Relaxed structures: Au4VO4

A uniaxial stress strained Au4VO4 along [001]. Positive strain is tensile. Indices refer to the conventional cell of the ordered crystal (I-42m). The atoms and the rest of the lattice relaxed, so that the only stress is the imposed one.

Au4VO4 (I-42m), +1% uniaxial strain along [001], relaxed in PBEsol (VASP):
{"group": "I-42m", "cell": {"a": 8.122, "c": 4.068}, "sites": [["Au", "8g", 0, 0.3322, 0.5], ["O", "8i", 0.1255, 0.1255, 0.2363], ["V", "2a", 0, 0, 0]]}

Au4VO4 (I-42m), +2% uniaxial strain along [001], relaxed in PBEsol (VASP):
{"group": "I-42m", "cell": {"a": 8.091, "c": 4.108}, "sites": [["Au", "8g", 0, 0.3323, 0.5], ["O", "8i", 0.1256, 0.1256, 0.2357], ["V", "2a", 0, 0, 0]]}

Au4VO4 (I-42m), +3% uniaxial strain along [001], relaxed in PBEsol (VASP):
{"group": "I-42m", "cell": {"a": 8.06, "c": 4.148}, "sites": [["Au", "8g", 0, 0.3324, 0.5], ["O", "8i", 0.1257, 0.1257, 0.2349], ["V", "2a", 0, 0, 0]]}

Au4VO4 (I-42m), +3% uniaxial strain along [001], other dimensions held, relaxed in PBEsol (VASP):
{"group": "I-42m", "cell": {"a": 8.154, "c": 4.148}, "sites": [["Au", "8g", 0, 0.3328, 0.5], ["O", "8i", 0.1243, 0.1243, 0.2362], ["V", "2a", 0, 0, 0]]}
